Relaxed structures: FeCo4Ga

In FeCo4Ga, every Ga atom was replaced by Si, Zn or Sn. Each began in the structure of FeCo4Ga, and the atoms and the lattice relaxed within its symmetry.

FeCo4Si (C2/m), held on the lattice of FeCo4Ga, spin-polarized, relaxed in PBEsol (VASP):
{"group": "C2/m", "cell": {"a": 8.856, "b": 2.868, "c": 5.468, "beta": 107.93}, "sites": [["Co", "4i", 0.1574, 0.5, 0.3374], ["Co", "4i", 0.1634, 0.5, 0.825], ["Fe", "2a", 0, 0, 0], ["Si", "2c", 0, 0, 0.5]]}
